Relaxed structures: K2NaScF6

The Na and Sc atoms of K2NaScF6 were arranged in different patterns on the sites that they share. All patterns used one cell of 20 atoms with 4 of these sites, and the atoms and the lattice relaxed.

K2NaScF6 (I4/mmm), relaxed in PBE (GPAW):
{"group": "I4/mmm", "cell": {"a": 6.079, "c": 8.601}, "sites": [["F", "4e", 0, 0, 0.2355], ["F", "8h", 0.2355, 0.2355, 0], ["K", "4d", 0, 0.5, 0.25], ["Na", "2b", 0, 0, 0.5], ["Sc", "2a", 0, 0, 0]]}

K2NaScF6 (P4/mmm), P4/mmm order with 67% unlike pairs, relaxed in PBE (GPAW):
{"group": "P4/mmm", "cell": {"a": 6.134, "c": 4.272}, "sites": [["F", "1b", 0, 0, 0.5], ["F", "1d", 0.5, 0.5, 0.5], ["F", "4j", 0.271, 0.271, 0], ["K", "2e", 0, 0.5, 0.5], ["Na", "1a", 0, 0, 0], ["Sc", "1c", 0.5, 0.5, 0]]}

K2NaScF6 (P4/mmm), P4/mmm order with 33% unlike pairs, relaxed in PBE (GPAW):
{"group": "P4/mmm", "cell": {"a": 4.24, "c": 9.102}, "sites": [["F", "2e", 0, 0.5, 0.5], ["F", "2f", 0, 0.5, 0], ["F", "2g", 0, 0, 0.2157], ["K", "2h", 0.5, 0.5, 0.315], ["Na", "1b", 0, 0, 0.5], ["Sc", "1a", 0, 0, 0]]}
